Relaxed structures: AlGaMgS4

Sheets with different numbers of (0001) layers were taken from layered AlGaMgS4, stacked as in the bulk. Each sheet stands free in vacuum, and its atoms and in-plane lattice relaxed.

AlGaMgS4 (R3m), relaxed in PBE+D3(BJ) (VASP):
{"group": "R3m", "cell": {"a": 3.688, "c": 35.431}, "sites": [["Al", "3a", 0, 0, 0.9999], ["Ga", "3a", 0, 0, 0.2308], ["Mg", "3a", 0, 0, 0.7721], ["S", "3a", 0, 0, 0.1307], ["S", "3a", 0, 0, 0.2957], ["S", "3a", 0, 0, 0.6991], ["S", "3a", 0, 0, 0.8716]]}

A sheet of AlGaMgS4 (R3m), 1 layer, relaxed in PBE+D3(BJ) (VASP):
7
Lattice="3.6886 0 0 -1.8443 3.1944 0 0 0 22.2645" pbc="T T F"
S 0 0 6.51
Ga 0 2.13 7.476
S 0 2.13 9.728
Al 0 0 11.095
S 1.844 1.065 12.213
Mg 1.844 1.065 14.858
S 0 0 15.753

A sheet of AlGaMgS4 (R3m), 2 layers, relaxed in PBE+D3(BJ) (VASP):
14
Lattice="3.6841 0 0 -1.8421 3.1906 0 0 0 34.3689" pbc="T T F"
S 0 0 6.65
Ga 0 2.127 7.607
S 0 2.127 9.864
Al 0 0 11.214
S 1.842 1.064 12.345
Mg 1.842 1.064 14.95
S 0 0 15.83
S 1.842 1.064 18.505
Ga 0 0 19.435
S 0 0 21.722
Al 1.842 1.064 23.066
S 0 2.127 24.213
Mg 0 2.127 26.825
S 1.842 1.064 27.769
